Crystal record: FeIrCo4 (Pmmm)

The starting structure is a calculated one from the Alexandria database (agm005732684).

PBEsol: plane-wave DFT (our DFT code), gave the structure
HSE06: hybrid DFT (our DFT code), at the PBEsol geometry
SevenNet-l3i5: machine-learned potential, relaxed for itself

Computing times, on virtual CPUs of a shared Intel Xeon server
Method | k-points | One run
PBEsol (our DFT code) | 15×11×5 | 2.8 min on 1 CPU
r2SCAN (VASP) | 15×11×5 | not given
OFR2 (VASP) | 15×11×5 | not given
HSE06 (our DFT code) | 14×10×5 | 4.7 min on 12 CPUs
HSEsol (our DFT code) | 14×10×5 | 1.9 min on 12 CPUs
SevenNet-l3i5 | n/a | under 1 s on 1 CPU
PBEsol+DMFT (w2dynamics) | 14×10×6 | not given
One run is the wall time to compute the 6-atom cell from scratch, at fixed geometry with those k-points, plus any analysis of its bands, orbitals and charges, which differs between methods. DMFT's k-points and times are for primitive cells, which can have fewer atoms, and one run covers its bands and all the iterations of its loop.

HSE06 tends to make a metal's bands too wide and its moments too large, so a GGA is often nearer to measurement. The density of states is a broadened average over interpolated bands, and can be 20% or more from the value at the Fermi level itself. Bulk FeIrCo4 was computed with parallel spins. At its relaxed geometry under PBEsol, the lower of two antiparallel starts ends about 20 meV per magnetic atom lower, so the moment, gap and stability given are not the ground state's.

Property | PBEsol | HSE06 | SevenNet-l3i5
Formation energy (eV/atom) | 0.057 | n/a | 0.067
Spin moment per atom (μB) | 1.33 | 1.97 | n/a
Volume per atom (Å³) | 11.16 | n/a | 11.36
Bulk modulus (GPa) | 225 | n/a | 186
Density of states at E_F (states/eV per atom) | 1.36 | 0.35 | n/a
Shear modulus (GPa) | 115 | n/a | 104

It has no band gap in PBEsol, and the states at the Fermi level are mainly Co d. It has none in HSE06 or HSEsol either. Dynamical mean-field theory (PBEsol+DMFT in w2dynamics; U = 7.3 eV and J = 0.88 eV on Co d; U = 6.6 eV and J = 0.82 eV on Fe d) describes the paramagnet at 600 K. Such results depend on U and J. The paramagnet is a metal whose quasiparticles are damped, so its mass enhancement is rough. It has a mass enhancement of 2.3 and unscreened d moments of up to 1.6 μB.

At 0 K, PBEsol finds no imaginary vibration at the zone centre, though SevenNet-l3i5 finds it unstable, with imaginary vibration at the zone centre (down to 140i cm⁻¹). In PBEsol it is unstable against its elements.

The crystal is orthorhombic (Pmmm). Its primitive cell in JSON:
{"lattice_angstrom": [[2.5515, 0.0, 0.0], [0.0, 3.4753, 0.0], [0.0, 0.0, 7.5526]], "species": ["Fe", "Co", "Co", "Co", "Co", "Ir"], "fractional": [[0.0, 0.0, 0.0], [0.0, 0.0, 0.323], [0.0, 0.0, 0.677], [0.5, 0.5, 0.1625], [0.5, 0.5, 0.8375], [0.5, 0.5, 0.5]]}